MgZn4STe4 (I-4)

This crystal was built from HgZn4STe4 (I-4; itself made from ZnTe by substitution) by replacing Hg by Mg.

HSE06: hybrid DFT (our DFT code), gave the structure
r2SCAN: meta-GGA DFT (our DFT code), relaxed for itself
LDA+U: plane-wave DFT (VASP; U = 5 eV on Zn d), relaxed for itself

Computing times, on virtual CPUs of a shared AMD EPYC server
Method | k-points | One run
HSE06 (our DFT code) | 5×5×5 | 76 s on 6 CPUs
r2SCAN (our DFT code) | 5×5×5 | 1.7 min on 1 CPU
LDA+U (VASP) | 5×5×5 | not given
revTPSS (VASP) | 5×5×5 | not given
PBE0-1/3 (our DFT code) | 3×3×3 | 82 s on 2 CPUs
One run is the wall time to compute the 10-atom cell from scratch, at fixed geometry with those k-points, plus any analysis of its bands, orbitals and charges, which differs between methods. Semilocal runs correct the energies, forces and stresses of PBE0-1/3 (our DFT code) for a coarse k-mesh, and a single run's time leaves them out.

Spin-orbit coupling is left out of the properties listed below, though the crystal holds Te. The formation energy's elemental references include the S8 molecule.

data_MgZn4STe4
_symmetry_space_group_name_H-M 'I-4'
_symmetry_Int_Tables_number 82
_cell_length_a 9.573
_cell_length_b 9.573
_cell_length_c 6.062
_cell_angle_alpha 90
_cell_angle_beta 90
_cell_angle_gamma 90
loop_
_atom_site_label
_atom_site_fract_x
_atom_site_fract_y
_atom_site_fract_z
S1 0 0 0
Zn1 0.3172 0.4077 0.2742
Te1 0.2116 0.605 0.0114
Mg1 0.5 0 0.25

Mg has 4 Te at 2.76 Å; Zn has 1 S at 2.39 and 3 Te at 2.66 to 2.67 Å.

At 0 K, HSE06 finds no imaginary vibration at the zone centre.

Property | HSE06 | r2SCAN | LDA+U
Band gap (eV) | 2.39 | 2.02 | 1.73
Formation energy (eV/atom) | −0.738 | −0.710 | n/a
Volume per atom (Å³) | 27.77 | 27.43 | 25.73
Harmonic-mean electron mass (m_e) | n/a | 0.144 | 0.124
Harmonic-mean hole mass (m_e) | n/a | 0.33 | 0.29

In HSE06 the gap is direct. PBE0-1/3 typically makes a semiconductor's gap 1.1 eV too wide. The hybrid PBE0-1/3 in our DFT code disagrees on the band gap, giving 3.62 eV.